Relaxed structures: In3GaSe3S

In a sheet of In3GaSe3S, a fraction x of the S atoms was replaced by Te. Every composition used one cell of 16 atoms with 2 of these sites, and the atoms and the in-plane lattice relaxed.

A sheet of In6Ga2Se6TeS, relaxed in r2SCAN (VASP):
16
Lattice="3.9762 6.9142 0 -7.9524 0 0 0 0 18.4375" pbc="T T F"
Se -5.972 1.211 6.543
Se -1.98 1.211 6.543
Se -3.976 4.577 6.636
Se 0 4.574 6.675
In -3.976 0.038 7.788
In 0 0.016 7.795
In -5.952 3.442 7.985
In -2.001 3.442 7.985
In 0 0.023 10.577
In -3.976 0.091 10.554
Ga -5.885 3.436 10.63
Ga -2.068 3.436 10.63
S -3.976 4.517 11.558
Se -5.955 1.273 11.836
Se -1.997 1.273 11.836
Te 0 4.553 11.941

A sheet of In6Ga2Se6TeS, relaxed in PBEsol (GPAW):
16
Lattice="3.934 6.8356 0 -7.868 0 0 0 0 18.4375" pbc="T T F"
Se -5.911 1.199 6.537
Se -1.957 1.199 6.537
Se -3.934 4.524 6.626
Se 0 4.521 6.666
In -3.934 0.041 7.801
In 0 0.017 7.815
In -5.887 3.403 7.991
In -1.981 3.403 7.991
In -3.934 0.092 10.54
In 0 0.016 10.57
Ga -5.831 3.399 10.612
Ga -2.037 3.399 10.612
S -3.934 4.477 11.581
Se -5.894 1.248 11.846
Se -1.974 1.248 11.846
Te 0 4.506 11.942

A sheet of In3GaSe3Te, relaxed in r2SCAN (VASP):
16
Lattice="4.0529 7.0073 0 -8.1059 0 0 0 0 18.5072" pbc="T T F"
Se -6.079 1.224 6.574
Se -2.026 1.224 6.574
Se -4.053 4.643 6.711
Se 0 4.643 6.711
In -4.053 0.043 7.799
In 0 0.043 7.799
In -6.079 3.486 7.993
In -2.026 3.486 7.993
In -4.053 0.094 10.573
In 0 0.094 10.573
Ga -6.079 3.44 10.636
Ga -2.026 3.44 10.636
Se -6.079 1.278 11.821
Se -2.026 1.278 11.821
Te -4.053 4.599 11.927
Te 0 4.599 11.927

A sheet of In3GaSe3Te, relaxed in PBEsol (GPAW):
16
Lattice="4.0055 6.928 0 -8.011 0 0 0 0 18.5072" pbc="T T F"
Se -6.008 1.212 6.567
Se -2.003 1.212 6.567
Se -4.006 4.593 6.701
Se 0 4.593 6.701
In -4.006 0.046 7.819
In 0 0.046 7.819
In -6.008 3.446 7.997
In -2.003 3.446 7.997
In -4.006 0.092 10.567
In 0 0.092 10.567
Ga -6.008 3.401 10.616
Ga -2.003 3.401 10.616
Se -6.008 1.254 11.838
Se -2.003 1.254 11.838
Te -4.006 4.55 11.929
Te 0 4.55 11.929
